Orthorhombic Al2B2P3N from first principles

Al2B2P3N was modelled from AlBN2 (P-4m2; itself made from BN by substitution) by replacing 75% of the N by P in an ordered pattern.

VASP relaxed the cell in PBEsol, with PBE PAW potentials (B, N, Al, P), a 520 eV cutoff, Gaussian smearing of 0.02 eV. A copy was also relaxed with the machine-learned potential PET-OMat-S and r2SCAN+D3(BJ) (VASP).

Computing times, on virtual CPUs of a shared server
Method | k-points | One run
PBEsol (VASP) | 7×7×7 | 85 s on 1 CPU
r2SCAN+D3(BJ) (VASP) | 7×7×7 | 4.7 min on 1 CPU
PET-OMat-S | n/a | under 1 s on 1 CPU
One run is the wall time to compute the 8-atom cell from scratch, at fixed geometry with those k-points, plus any analysis of its bands, orbitals and charges, which differs between methods.

The formation energy's elemental references include orthorhombic P.

The crystal is orthorhombic (Fmm2). Its primitive cell in extended XYZ format, in Å:
8
Lattice="-3.284 0 -3.3402 -3.284 0 3.3402 3.284 4.885 0" pbc="T T T"
B -1.937 2.536 1.67
B -1.347 2.536 -1.67
P -4.926 1.454 0
P -1.642 1.454 0
P 0 3.513 1.67
N 0 3.436 -1.67
Al 0 4.748 -3.087
Al 0 4.748 -0.253

Property | Method and value
Band gap (eV) | PBEsol gives 0.00, r2SCAN+D3(BJ) gives 0.35
Formation energy (eV/atom) | PBEsol gives −0.327, PET-OMat-S gives −0.322, r2SCAN+D3(BJ) gives −0.402
Volume per atom (Å³) | PBEsol gives 13.40, PET-OMat-S gives 13.64, r2SCAN+D3(BJ) gives 13.35
Bulk modulus (GPa) | PBEsol gives 138, PET-OMat-S gives 134
Harmonic-mean electron mass (m_e) | r2SCAN+D3(BJ) gives 0.360

It has no band gap in PBEsol.

At 0 K, PBEsol finds no imaginary vibration at the zone centre. Its PBEsol energy of mixing from AlBN2 and AlBP2 in the P-4m2 structure is +134 meV/atom.